LaHo3N4 (Pm-3m)

This crystal was built from HoN (Fm-3m) by replacing 25% of the Ho by Y in an ordered pattern, then replacing Y by La.

PBEsol: plane-wave DFT, gave the structure
HSE06+D3(BJ): hybrid DFT, at the PBEsol geometry
SevenNet-l3i5: machine-learned potential, relaxed for itself
r2SCAN: meta-GGA DFT, relaxed for itself

Computing times, on virtual CPUs of a shared Intel Xeon (Granite Rapids) server
Method | k-points | One run
PBEsol | 7×7×7 | 51 s on 2 CPUs
r2SCAN | 7×7×7 | 95 s on 2 CPUs
HSE06+D3(BJ) | 4×4×4 | 4 min on 2 CPUs
SevenNet-l3i5 | n/a | under 1 s on 1 CPU
One run is the wall time to compute the 8-atom cell from scratch, at fixed geometry with those k-points, plus any analysis of its bands, orbitals and charges, which differs between methods.

A machine-learned potential finds that this structure, once disturbed, distorts and gains at least 8 meV per atom. PBEsol: Without U the 4f levels lie too near the Fermi level. HSE06+D3(BJ): An open 4f shell can settle in one of several states, which need not be the lowest. r2SCAN: Without U the 4f levels lie too near the Fermi level. The spins were started parallel, and another order may lie lower.

Property | Method and value
Band gap (eV) | PBEsol gives 0.00, HSE06+D3(BJ) gives 0.24
Formation energy (eV/atom) | PBEsol gives −1.545, SevenNet-l3i5 gives −1.608
Spin moment per atom (μB) | PBEsol gives 1.50, HSE06+D3(BJ) gives 1.50, r2SCAN gives 1.50
Volume per atom (Å³) | PBEsol gives 15.10, SevenNet-l3i5 gives 15.62, r2SCAN gives 15.50
Bulk modulus (GPa) | SevenNet-l3i5 gives 151

It has no band gap in PBEsol.

At 0 K, SevenNet-l3i5 finds no imaginary vibration in a supercell of 64 atoms.

{"space_group": "Pm-3m (No. 221)", "abc_angstrom": [4.943, 4.943, 4.943], "angles": [90, 90, 90], "sites": [["N", "1b", 0.5, 0.5, 0.5], ["N", "3d", 0, 0, 0.5], ["La", "1a", 0, 0, 0], ["Ho", "3c", 0, 0.5, 0.5]]}

La has 6 N at 2.47 Å; Ho has 6 N at 2.47 Å.